Relaxed structures: Rh5NiAl6

In Rh5NiAl6, a fraction x of the Rh atoms was replaced by Co. Every composition used one cell of 12 atoms with 5 of these sites, and the atoms and the lattice relaxed.

Rh5NiAl6 (Immm), relaxed in HSE06:
{"group": "Immm", "cell": {"a": 4.193, "b": 5.869, "c": 12.594}, "sites": [["Al", "4h", 0, 0.2563, 0.5], ["Al", "8l", 0, 0.2471, 0.1652], ["Ni", "2a", 0, 0, 0], ["Rh", "2d", 0, 0.5, 0], ["Rh", "4i", 0, 0, 0.3359], ["Rh", "4j", 0, 0.5, 0.3323]]}

Rh5NiAl6 (Immm), relaxed in HISS:
{"group": "Immm", "cell": {"a": 4.177, "b": 5.85, "c": 12.546}, "sites": [["Al", "4h", 0, 0.2568, 0.5], ["Al", "8l", 0, 0.2469, 0.1651], ["Ni", "2a", 0, 0, 0], ["Rh", "2d", 0, 0.5, 0], ["Rh", "4i", 0, 0, 0.3361], ["Rh", "4j", 0, 0.5, 0.3319]]}

Co2Rh3NiAl6 (Immm), relaxed in HSE06:
{"group": "Immm", "cell": {"a": 4.122, "b": 5.794, "c": 12.379}, "sites": [["Al", "4h", 0, 0.2491, 0.5], ["Al", "8l", 0, 0.2507, 0.1675], ["Co", "4i", 0, 0, 0.3358], ["Ni", "2a", 0, 0, 0], ["Rh", "2d", 0, 0.5, 0], ["Rh", "4j", 0, 0.5, 0.3323]]}

Co2Rh3NiAl6 (Immm), relaxed in HISS:
{"group": "Immm", "cell": {"a": 4.102, "b": 5.776, "c": 12.318}, "sites": [["Al", "4h", 0, 0.2493, 0.5], ["Al", "8l", 0, 0.2505, 0.1673], ["Co", "4i", 0, 0, 0.3359], ["Ni", "2a", 0, 0, 0], ["Rh", "2d", 0, 0.5, 0], ["Rh", "4j", 0, 0.5, 0.3319]]}

Co3Rh2NiAl6 (Immm), relaxed in HSE06:
{"group": "Immm", "cell": {"a": 4.079, "b": 5.748, "c": 12.238}, "sites": [["Al", "4h", 0, 0.2584, 0.5], ["Al", "8l", 0, 0.246, 0.1647], ["Co", "2d", 0, 0.5, 0], ["Co", "4j", 0, 0.5, 0.332], ["Ni", "2a", 0, 0, 0], ["Rh", "4i", 0, 0, 0.3358]]}

Co3Rh2NiAl6 (Immm), relaxed in HISS:
{"group": "Immm", "cell": {"a": 4.057, "b": 5.73, "c": 12.168}, "sites": [["Al", "4h", 0, 0.2587, 0.5], ["Al", "8l", 0, 0.2458, 0.1646], ["Co", "2d", 0, 0.5, 0], ["Co", "4j", 0, 0.5, 0.3319], ["Ni", "2a", 0, 0, 0], ["Rh", "4i", 0, 0, 0.3359]]}

Co4RhNiAl6 (Imm2), spin-polarized, relaxed in HSE06 (doubtful):
{"group": "Imm2", "cell": {"a": 4.087, "b": 5.807, "c": 12.27}, "sites": [["Al", "4d", 0, 0.2424, 0.169], ["Al", "4d", 0, 0.2494, 0.4967], ["Al", "4d", 0, 0.2579, 0.8344], ["Co", "2a", 0, 0, 0.3343], ["Co", "2b", 0, 0.5, 0.0017], ["Co", "2b", 0, 0.5, 0.3348], ["Co", "2b", 0, 0.5, 0.6631], ["Ni", "2a", 0, 0, 0.9996], ["Rh", "2a", 0, 0, 0.6663]]}

Co4RhNiAl6 (Imm2), spin-polarized, relaxed in HISS (doubtful):
{"group": "Imm2", "cell": {"a": 4.114, "b": 5.789, "c": 12.334}, "sites": [["Al", "4d", 0, 0.2447, 0.1683], ["Al", "4d", 0, 0.2502, 0.4969], ["Al", "4d", 0, 0.2545, 0.8351], ["Co", "2a", 0, 0, 0.3338], ["Co", "2b", 0, 0.5, 0.0021], ["Co", "2b", 0, 0.5, 0.3342], ["Co", "2b", 0, 0.5, 0.6626], ["Ni", "2a", 0, 0, 0.0005], ["Rh", "2a", 0, 0, 0.6664]]}

Co5NiAl6 (Immm), spin-polarized, relaxed in PBEsol:
{"group": "Immm", "cell": {"a": 4.008, "b": 5.648, "c": 12.026}, "sites": [["Al", "4h", 0, 0.2476, 0.5], ["Al", "8l", 0, 0.2513, 0.1678], ["Co", "2d", 0, 0.5, 0], ["Co", "4i", 0, 0, 0.3343], ["Co", "4j", 0, 0.5, 0.334], ["Ni", "2a", 0, 0, 0]]}

Co5NiAl6 (Immm), spin-polarized, relaxed in HSE06 (doubtful):
{"group": "Immm", "cell": {"a": 4.036, "b": 5.736, "c": 12.114}, "sites": [["Al", "4h", 0, 0.245, 0.5], ["Al", "8l", 0, 0.2525, 0.1696], ["Co", "2d", 0, 0.5, 0], ["Co", "4i", 0, 0, 0.3338], ["Co", "4j", 0, 0.5, 0.3367], ["Ni", "2a", 0, 0, 0]]}

Co5NiAl6 (Immm), spin-polarized, relaxed in HISS (doubtful):
{"group": "Immm", "cell": {"a": 4.085, "b": 5.738, "c": 12.292}, "sites": [["Al", "4h", 0, 0.2471, 0.5], ["Al", "8l", 0, 0.2514, 0.1682], ["Co", "2d", 0, 0.5, 0], ["Co", "4i", 0, 0, 0.3352], ["Co", "4j", 0, 0.5, 0.3376], ["Ni", "2a", 0, 0, 0]]}
